Relaxed structures: In5Ga2Sn4

One point defect at a time was put into In5Ga2Sn4: Ga vacancy; In vacancy (9-fold site); Sn vacancy (8-fold site). The perfect cell has 33 atoms. Its lattice was held, and the atoms relaxed.

In5Ga2Sn4 (C2/m), relaxed in r2SCAN:
{"group": "C2/m", "cell": {"a": 20.036, "b": 3.198, "c": 9.029, "beta": 102.07}, "sites": [["Ga", "4i", 0.0883, 0, 0.4566], ["In", "2a", 0, 0, 0], ["In", "4i", 0.1283, 0.5, 0.2066], ["In", "4i", 0.1803, 0.5, 0.913], ["Sn", "4i", 0.0336, 0.5, 0.6923], ["Sn", "4i", 0.221, 0, 0.6355]]}

In5Ga2Sn4 (C2/m), relaxed in PBEsol:
{"group": "C2/m", "cell": {"a": 20.246, "b": 3.184, "c": 8.781, "beta": 103.28}, "sites": [["Ga", "4i", 0.0865, 0, 0.4581], ["In", "2a", 0, 0, 0], ["In", "4i", 0.1274, 0.5, 0.2091], ["In", "4i", 0.1822, 0.5, 0.9172], ["Sn", "4i", 0.0374, 0.5, 0.6979], ["Sn", "4i", 0.2225, 0, 0.634]]}

In5Ga2Sn4 (C2/m), relaxed in r2SCAN+D3(BJ)-ATM:
{"group": "C2/m", "cell": {"a": 19.907, "b": 3.177, "c": 8.982, "beta": 102.08}, "sites": [["Ga", "4i", 0.0883, 0, 0.4567], ["In", "2a", 0, 0, 0], ["In", "4i", 0.1281, 0.5, 0.2065], ["In", "4i", 0.1804, 0.5, 0.9137], ["Sn", "4i", 0.0341, 0.5, 0.6936], ["Sn", "4i", 0.2212, 0, 0.6357]]}

A neutral Ga vacancy in In5Ga2Sn4 (C2/m), 33-atom cell, relaxed in r2SCAN:
32
Lattice="2.2243 0 -8.7511 0 -9.5943 0 -10.0109 4.7972 -0.3823" pbc="T T T"
In 2.156 -6.393 -8.723
In 2.156 -3.201 -8.723
In -1.695 -4.797 -8.181
In -1.452 -1.614 -8.04
In -1.452 1.614 -8.04
In -5.526 0 -7.28
In -5.808 -3.222 -7.018
In -5.808 3.222 -7.018
Sn 0.674 -4.797 -6.25
Sn 1.035 -7.945 -6.028
Sn 1.035 -1.649 -6.028
Sn -3.006 -6.396 -5.709
Sn -3.006 -3.198 -5.709
Sn -2.911 0 -5.638
Ga -7.014 -1.358 -5.023
Ga -7.014 1.358 -5.023
Ga -0.602 0 -4.081
Ga -0.76 -6.188 -3.972
Ga -0.76 -3.407 -3.972
Sn -5.368 -4.797 -3.865
Sn -4.697 -1.669 -3.4
Sn -4.697 1.669 -3.4
Sn -8.595 -3.118 -3.246
Sn -8.595 3.118 -3.246
Sn -8.606 0 -2.771
In -2.742 -4.797 -2.214
In -2.002 -7.997 -1.89
In -2.002 -1.597 -1.89
In -5.986 0 -1.021
In -6.271 -6.402 -0.938
In -6.271 -3.193 -0.938
In -9.693 -4.797 -0.547

A neutral Ga vacancy in In5Ga2Sn4 (C2/m), 33-atom cell, relaxed in PBEsol:
32
Lattice="2.2894 0 -8.4776 0 -9.5514 0 -10.118 4.7757 -0.3231" pbc="T T T"
In 2.156 -6.362 -8.449
In 2.156 -3.189 -8.449
In -1.425 -4.776 -8.134
In -1.362 -1.575 -7.743
In -1.362 1.575 -7.743
In -5.537 0 -7.094
In -5.799 -3.192 -6.745
In -5.799 3.192 -6.745
Sn 0.695 -4.776 -5.981
Sn 1.08 -7.963 -5.768
Sn 1.08 -1.588 -5.768
Sn -2.923 -6.329 -5.629
Sn -2.923 -3.222 -5.629
Sn -2.943 0 -5.388
Ga -7.108 -1.362 -4.845
Ga -7.108 1.362 -4.845
Sn -5.95 -4.776 -3.868
Ga -0.686 -6.269 -3.797
Ga -0.686 -3.282 -3.797
Ga -0.577 0 -3.818
Sn -4.738 -1.801 -3.361
Sn -4.738 1.801 -3.361
Sn -8.565 -3.157 -2.871
Sn -8.565 3.157 -2.871
In -3.038 -4.776 -2.588
Sn -8.666 0 -2.618
In -2.102 -7.945 -1.833
In -2.102 -1.606 -1.833
In -5.932 0 -1.02
In -6.204 -6.391 -0.748
In -6.204 -3.16 -0.748
In -9.968 -4.776 -0.337

A neutral Ga vacancy in In5Ga2Sn4 (C2/m), 33-atom cell, relaxed in r2SCAN+D3(BJ)-ATM:
32
Lattice="2.2118 0 -8.7054 0 -9.5323 0 -9.9462 4.7662 -0.3782" pbc="T T T"
In 2.149 -6.354 -8.679
In 2.149 -3.179 -8.679
In -1.65 -4.766 -8.169
In -1.432 -1.594 -8.003
In -1.432 1.594 -8.003
In -5.481 0 -7.251
In -5.778 -3.2 -6.972
In -5.778 3.2 -6.972
Sn 0.681 -4.766 -6.224
Sn 1.018 -7.904 -5.988
Sn 1.018 -1.628 -5.988
Sn -2.982 -6.352 -5.71
Sn -2.982 -3.18 -5.71
Sn -2.894 0 -5.6
Ga -6.967 -1.351 -4.996
Ga -6.967 1.351 -4.996
Ga -0.749 -6.162 -3.966
Ga -0.749 -3.37 -3.966
Ga -0.604 0 -4.022
Sn -5.413 -4.766 -3.856
Sn -4.66 -1.673 -3.381
Sn -4.66 1.673 -3.381
Sn -8.505 -3.114 -3.198
Sn -8.505 3.114 -3.198
Sn -8.559 0 -2.752
In -2.758 -4.766 -2.261
In -1.987 -7.933 -1.876
In -1.987 -1.599 -1.876
In -5.941 0 -1.025
In -6.228 -6.364 -0.898
In -6.228 -3.169 -0.898
In -9.651 -4.766 -0.515

A neutral In vacancy (9-fold site) in In5Ga2Sn4 (C2/m), 33-atom cell, relaxed in r2SCAN:
32
Lattice="2.2243 0 -8.7511 0 -9.5943 0 -10.0109 4.7972 -0.3823" pbc="T T T"
In -1.606 -4.797 -8.547
In -1.582 -1.562 -8.087
In -1.582 1.562 -8.087
In -5.563 0 -7.443
In -6 -3.23 -7.005
In -6 3.23 -7.005
Sn 0.487 -4.797 -6.322
Sn 0.851 -7.944 -6.039
Sn 0.851 -1.651 -6.039
Sn -3.1 -6.359 -5.944
Sn -3.1 -3.236 -5.944
Sn -3.084 0 -5.571
Ga -7.145 -1.32 -5.12
Ga -7.145 1.32 -5.12
Ga -6.135 -4.797 -4.223
Ga -0.919 -6.205 -4.027
Ga -0.919 -3.39 -4.027
Ga -0.72 0 -4.023
Sn -4.841 -1.993 -3.554
Sn -4.841 1.993 -3.554
Sn -8.581 -3.132 -3.272
Sn -8.581 3.132 -3.272
Sn -3.384 -4.797 -2.876
Sn -8.77 0 -2.833
In -2.172 -7.944 -1.938
In -2.172 -1.65 -1.938
In -5.997 0 -1.273
In -6.394 -6.424 -0.849
In -6.394 -3.17 -0.849
In -9.791 -4.797 -0.633
In -0.196 -6.399 -0.022
In -0.196 -3.195 -0.022

A neutral In vacancy (9-fold site) in In5Ga2Sn4 (C2/m), 33-atom cell, relaxed in PBEsol:
32
Lattice="2.2894 0 -8.4776 0 -9.5514 0 -10.118 4.7757 -0.3231" pbc="T T T"
In -1.534 -4.776 -8.304
In -1.528 -1.553 -7.817
In -1.528 1.553 -7.817
In -5.647 0 -7.265
In -5.947 -3.226 -6.724
In -5.947 3.226 -6.724
Sn 0.498 -4.776 -6.056
Sn 0.931 -7.966 -5.879
Sn 0.931 -1.585 -5.879
Sn -3.019 -6.322 -5.74
Sn -3.019 -3.229 -5.74
Sn -3.158 0 -5.393
Ga -7.261 -1.33 -4.964
Ga -7.261 1.33 -4.964
Ga -6.258 -4.776 -4.008
Ga -0.724 0 -3.924
Ga -0.836 -6.244 -3.815
Ga -0.836 -3.307 -3.815
Sn -4.947 -2.023 -3.461
Sn -4.947 2.023 -3.461
Sn -8.662 -3.165 -3.015
Sn -8.662 3.165 -3.015
Sn -3.347 -4.776 -2.828
Sn -8.763 0 -2.668
In -2.289 -7.952 -1.932
In -2.289 -1.599 -1.932
In -5.975 0 -1.192
In -6.41 -6.394 -0.778
In -6.41 -3.157 -0.778
In -10.048 -4.776 -0.464
In -0.276 -6.377 -0.064
In -0.276 -3.174 -0.064

A neutral In vacancy (9-fold site) in In5Ga2Sn4 (C2/m), 33-atom cell, relaxed in r2SCAN+D3(BJ)-ATM:
32
Lattice="2.2118 0 -8.7054 0 -9.5323 0 -9.9462 4.7662 -0.3782" pbc="T T T"
In -1.576 -4.766 -8.514
In -1.566 -1.551 -8.051
In -1.566 1.551 -8.051
In -5.535 0 -7.409
In -5.958 -3.205 -6.973
In -5.958 3.205 -6.973
Sn 0.492 -4.766 -6.287
Sn 0.842 -7.902 -6.012
Sn 0.842 -1.63 -6.012
Sn -3.075 -6.319 -5.921
Sn -3.075 -3.214 -5.921
Sn -3.069 0 -5.55
Ga -7.102 -1.317 -5.093
Ga -7.102 1.317 -5.093
Ga -6.091 -4.766 -4.213
Ga -0.913 -6.172 -4.003
Ga -0.913 -3.36 -4.003
Ga -0.721 0 -3.996
Sn -4.811 -1.963 -3.527
Sn -4.811 1.963 -3.527
Sn -8.514 -3.122 -3.233
Sn -8.514 3.122 -3.233
Sn -3.363 -4.766 -2.866
Sn -8.714 0 -2.812
In -2.158 -7.895 -1.928
In -2.158 -1.637 -1.928
In -5.961 0 -1.254
In -6.345 -6.379 -0.838
In -6.345 -3.153 -0.838
In -9.746 -4.766 -0.608
In -0.201 -6.358 -0.026
In -0.201 -3.175 -0.026

A neutral Sn vacancy (8-fold site) in In5Ga2Sn4 (C2/m), 33-atom cell, relaxed in r2SCAN:
32
Lattice="2.2243 0 -8.7511 0 -9.5943 0 -10.0109 4.7972 -0.3823" pbc="T T T"
In 2.083 -6.403 -8.728
In 2.083 -3.191 -8.728
In -1.588 -4.797 -8.411
In -1.497 -1.569 -8.03
In -1.497 1.569 -8.03
In -5.461 0 -7.439
In -5.912 -3.236 -6.977
In -5.912 3.236 -6.977
Sn 0.559 -4.797 -6.255
Sn 0.959 -7.939 -6.013
Sn 0.959 -1.656 -6.013
Sn -3.022 -6.368 -5.871
Sn -3.022 -3.226 -5.871
Sn -2.992 0 -5.574
Ga -7.044 -1.31 -5.092
Ga -7.044 1.31 -5.092
Ga -5.949 -4.797 -4.146
Ga -0.642 0 -4.005
Ga -0.853 -6.193 -3.949
Ga -0.853 -3.402 -3.949
Sn -4.781 -2.016 -3.492
Sn -4.781 2.016 -3.492
Sn -8.508 -3.12 -3.282
Sn -8.508 3.12 -3.282
Sn -8.691 0 -2.775
In -3.258 -4.797 -2.656
In -2.104 -7.977 -1.89
In -2.104 -1.617 -1.89
In -5.896 0 -1.267
In -6.338 -6.421 -0.821
In -6.338 -3.173 -0.821
In -9.644 -4.797 -0.659

A neutral Sn vacancy (8-fold site) in In5Ga2Sn4 (C2/m), 33-atom cell, relaxed in PBEsol:
32
Lattice="2.2894 0 -8.4776 0 -9.5514 0 -10.118 4.7757 -0.3231" pbc="T T T"
In -1.458 -4.776 -8.245
In -1.45 -1.554 -7.752
In -1.45 1.554 -7.752
In -5.528 0 -7.254
In -5.867 -3.227 -6.691
In -5.867 3.227 -6.691
Sn 0.581 -4.776 -6.015
Sn 1.017 -7.966 -5.831
Sn 1.017 -1.586 -5.831
Sn -2.941 -6.32 -5.685
Sn -2.941 -3.231 -5.685
Sn -3.079 0 -5.346
Ga -7.175 -1.325 -4.935
Ga -7.175 1.325 -4.935
Ga -6.152 -4.776 -3.964
Ga -0.646 0 -3.864
Ga -0.758 -6.248 -3.771
Ga -0.758 -3.303 -3.771
Sn -4.868 -2.012 -3.428
Sn -4.868 2.012 -3.428
Sn -8.569 -3.161 -2.986
Sn -8.569 3.161 -2.986
In -3.277 -4.776 -2.724
Sn -8.706 0 -2.618
In -2.211 -7.946 -1.867
In -2.211 -1.605 -1.867
In -5.875 0 -1.195
In -6.325 -6.395 -0.735
In -6.325 -3.156 -0.735
In -9.937 -4.776 -0.448
In -0.189 -6.379 -0.012
In -0.189 -3.172 -0.012

A neutral Sn vacancy (8-fold site) in In5Ga2Sn4 (C2/m), 33-atom cell, relaxed in r2SCAN+D3(BJ)-ATM:
32
Lattice="2.2118 0 -8.7054 0 -9.5323 0 -9.9462 4.7662 -0.3782" pbc="T T T"
In 2.071 -6.36 -8.686
In 2.071 -3.173 -8.686
In -1.555 -4.766 -8.393
In -1.485 -1.557 -7.995
In -1.485 1.557 -7.995
In -5.433 0 -7.402
In -5.872 -3.213 -6.939
In -5.872 3.213 -6.939
Sn 0.56 -4.766 -6.224
Sn 0.946 -7.899 -5.984
Sn 0.946 -1.634 -5.984
Sn -2.995 -6.326 -5.851
Sn -2.995 -3.207 -5.851
Sn -2.981 0 -5.541
Ga -7.006 -1.306 -5.064
Ga -7.006 1.306 -5.064
Ga -5.921 -4.766 -4.136
Ga -0.639 0 -3.975
Ga -0.842 -6.162 -3.928
Ga -0.842 -3.37 -3.928
Sn -4.75 -1.989 -3.473
Sn -4.75 1.989 -3.473
Sn -8.437 -3.113 -3.24
Sn -8.437 3.113 -3.24
Sn -8.632 0 -2.756
In -3.241 -4.766 -2.669
In -2.089 -7.92 -1.879
In -2.089 -1.612 -1.879
In -5.857 0 -1.247
In -6.291 -6.38 -0.805
In -6.291 -3.153 -0.805
In -9.613 -4.766 -0.623
